Relaxed structures: WAl5

Films of WAl5 with (10-10) faces were cut to different thicknesses. Each has the bulk's composition, and bare surfaces. Indices refer to the conventional cell of the ordered crystal (P6322). On the hexagonal axes of the simpler crystal in which Al and W aren't told apart, (10-10) is of the type {11-20}. The in-plane lattice was held at the bulk's, and all atoms relaxed.

The (10-10) surface of WAl5 (P6322), 4.3 Å film, relaxed in PBE:
12
Lattice="4.9093 0 0 0 8.8901 0 0 0 15.8779" pbc="T T F"
Al 0 6.668 6.395
Al 1.466 0.005 6.466
Al 3.444 4.44 6.466
W 0 2.223 6.88
Al 3.979 0 7.939
Al 2.455 2.223 7.855
Al 0.93 4.445 7.939
Al 2.455 6.668 8.023
W 0 6.668 8.998
Al 3.444 4.45 9.412
Al 1.466 8.885 9.412
Al 0 2.223 9.483

The (10-10) surface of WAl5 (P6322), 8.5 Å film, relaxed in PBE:
24
Lattice="4.9093 0 0 0 8.8901 0 0 0 20.1321" pbc="T T F"
Al 1.536 0.04 6.471
Al 3.373 4.405 6.471
Al 0 6.668 6.488
W 0 2.223 6.832
Al 2.455 2.223 7.906
Al 0.86 4.466 7.869
Al 2.455 6.668 7.919
Al 4.049 8.869 7.869
W 0 6.668 9.317
Al 1.548 0.027 9.366
Al 0 2.223 9.432
Al 3.361 4.418 9.366
Al 2.455 6.668 10.7
W 2.455 2.223 10.815
Al 0.907 4.472 10.766
Al 4.003 8.863 10.766
Al 0 2.223 12.213
Al 0 6.668 12.226
Al 1.594 0.021 12.263
Al 3.315 4.424 12.263
W 2.455 6.668 13.3
Al 2.455 2.223 13.644
Al 0.918 4.485 13.662
Al 3.991 8.851 13.662

The (10-10) surface of WAl5 (P6322), 12.8 Å film, relaxed in PBE:
36
Lattice="4.9093 0 0 0 8.8901 0 0 0 24.3863" pbc="T T F"
Al 1.521 0.034 6.471
Al 3.389 4.411 6.471
Al 0 6.668 6.495
W 0 2.223 6.829
Al 2.455 2.223 7.903
Al 0.86 4.466 7.882
Al 2.455 6.668 7.934
Al 4.049 8.869 7.882
Al 1.575 0.019 9.362
Al 0 2.223 9.417
Al 3.334 4.426 9.362
W 0 6.668 9.355
W 2.455 2.223 10.809
Al 0.855 4.457 10.757
Al 2.455 6.668 10.76
Al 4.054 8.878 10.757
Al 1.646 0 12.193
Al 0 2.223 12.204
Al 3.263 4.445 12.193
Al 0 6.668 12.182
Al 4.054 0.012 13.63
Al 2.455 2.223 13.626
Al 0.855 4.433 13.63
W 2.455 6.668 13.577
W 0 2.223 15.032
Al 3.334 4.464 15.024
Al 0 6.668 14.97
Al 1.575 8.871 15.024
Al 4.049 0.021 16.504
Al 2.455 2.223 16.452
Al 0.86 4.424 16.504
Al 2.455 6.668 16.484
W 0 6.668 17.557
Al 0 2.223 17.891
Al 3.389 4.479 17.915
Al 1.521 8.856 17.915
